Relaxed structures: CdS

In CdS, a fraction x of the S atoms was replaced by Se. Every composition used one cell of 8 atoms with 4 of these sites, and the atoms and the lattice relaxed.

Cd4SeS3 (Amm2), relaxed in r2SCAN (our DFT code):
{"group": "Amm2", "cell": {"a": 4.239, "b": 10.107, "c": 10.283}, "sites": [["Cd", "2b", 0.5, 0, 0.3304], ["Cd", "2b", 0.5, 0, 0.6791], ["Cd", "4d", 0, 0.1809, 0.9934], ["S", "2a", 0, 0, 0.814], ["S", "4e", 0.5, 0.184, 0.503], ["Se", "2a", 0, 0, 0.1838]]}

Cd4SeS3 (Amm2), relaxed in GAM (VASP):
{"group": "Amm2", "cell": {"a": 4.31, "b": 10.362, "c": 10.533}, "sites": [["Cd", "2b", 0.5, 0, 0.3298], ["Cd", "2b", 0.5, 0, 0.6801], ["Cd", "4d", 0, 0.183, 0.9936], ["S", "2a", 0, 0, 0.8157], ["S", "4e", 0.5, 0.1822, 0.5026], ["Se", "2a", 0, 0, 0.182]]}

Cd2SeS (Cmmm), relaxed in r2SCAN (our DFT code):
{"group": "Cmmm", "cell": {"a": 10.14, "b": 10.479, "c": 4.281}, "sites": [["Cd", "4g", 0.184, 0, 0], ["Cd", "4j", 0, 0.3289, 0.5], ["S", "4h", 0.1833, 0.5, 0.5], ["Se", "4i", 0, 0.1853, 0]]}

Cd2SeS (Cmmm), relaxed in r2SCAN+D4 (our DFT code):
{"group": "Cmmm", "cell": {"a": 10.076, "b": 10.427, "c": 4.278}, "sites": [["Cd", "4g", 0.1841, 0, 0], ["Cd", "4j", 0, 0.3288, 0.5], ["S", "4h", 0.184, 0.5, 0.5], ["Se", "4i", 0, 0.1859, 0]]}

Cd4Se3S (Amm2), relaxed in r2SCAN (our DFT code):
{"group": "Amm2", "cell": {"a": 4.327, "b": 10.503, "c": 10.339}, "sites": [["Cd", "2a", 0, 0, 0.1753], ["Cd", "2a", 0, 0, 0.815], ["Cd", "4e", 0.5, 0.1738, 0.5068], ["S", "2b", 0.5, 0, 0.6852], ["Se", "2b", 0.5, 0, 0.3171], ["Se", "4d", 0, 0.1851, 0.9969]]}

Cd4Se3S (Amm2), relaxed in GAM (VASP):
{"group": "Amm2", "cell": {"a": 4.421, "b": 10.808, "c": 10.647}, "sites": [["Cd", "2a", 0, 0, 0.1766], ["Cd", "2a", 0, 0, 0.8126], ["Cd", "4e", 0.5, 0.1745, 0.5069], ["S", "2b", 0.5, 0, 0.6836], ["Se", "2b", 0.5, 0, 0.319], ["Se", "4d", 0, 0.1834, 0.9972]]}

CdSe (P42/mnm), relaxed in r2SCAN+D4 (our DFT code):
{"group": "P4_2/mnm", "cell": {"a": 7.406, "c": 4.369}, "sites": [["Cd", "4f", 0.1768, 0.1768, 0], ["Se", "4g", 0.1853, 0.8147, 0]]}
